Cd3Mg2SeTe4 (I-4m2)

Cd3Mg2SeTe4 was built from Cd3Zn2SeTe4 (I-4m2; itself made from CdTe by substitution) by replacing Zn by Mg.

How was it computed?
Structure relaxed by r2SCAN in our DFT code. Also run on that structure: the hybrid HSE06 (VASP). Relaxed separately: PBEsol (our DFT code).

Computing times, on virtual CPUs of a shared AMD EPYC server
Method | k-points | One run
r2SCAN (our DFT code) | 5×5×5 | 85 s on 1 CPU
PBEsol (our DFT code) | 5×5×5 | 1.8 min on 1 CPU
r2SCAN+rVV10 (our DFT code) | 5×5×5 | 59 s on 1 CPU
HSE06 (VASP) | 3×3×3 | not given
CAM-B3LYP (our DFT code) | 4×4×4 | 2 min on 4 CPUs
One run is the wall time to compute the 10-atom cell from scratch, at fixed geometry with those k-points, plus any analysis of its bands, orbitals and charges, which differs between methods. Semilocal runs correct the energies, forces and stresses of CAM-B3LYP (our DFT code) for a coarse k-mesh, and a single run's time leaves them out.

Spin-orbit coupling is left out of the properties listed below, though the crystal holds Te.

What does the calculation predict?
Property | Method and value
Band gap (eV) | r2SCAN gives 1.58, HSE06 gives 1.91, PBEsol gives 1.03
Formation energy (eV/atom) | r2SCAN gives −0.830, PBEsol gives −0.624
Volume per atom (Å³) | r2SCAN gives 33.01, PBEsol gives 32.27
Bulk modulus (GPa) | PBEsol gives 41
Harmonic-mean electron mass (m_e) | r2SCAN gives 0.135, PBEsol gives 0.097

In r2SCAN the gap is direct; the valence edge is mainly Te p; the conduction edge is mainly Cd s and Te s. CAM-B3LYP typically makes a semiconductor's gap 2.5 eV too wide. The hybrid CAM-B3LYP in our DFT code disagrees on the band gap, giving 4.30 eV.

What is known of its stability?
At 0 K, r2SCAN finds no imaginary vibration at the zone centre.

Where are the atoms?
{"space_group": "I-4m2 (No. 119)", "abc_angstrom": [4.562, 4.562, 31.721], "angles": [90, 90, 90], "sites": [["Mg", "4e", 0, 0, 0.2913], ["Se", "2c", 0, 0.5, 0.25], ["Cd", "4e", 0, 0, 0.1055], ["Cd", "2b", 0, 0, 0.5], ["Te", "4f", 0.5, 0, 0.1583], ["Te", "4f", 0, 0.5, 0.0528]]}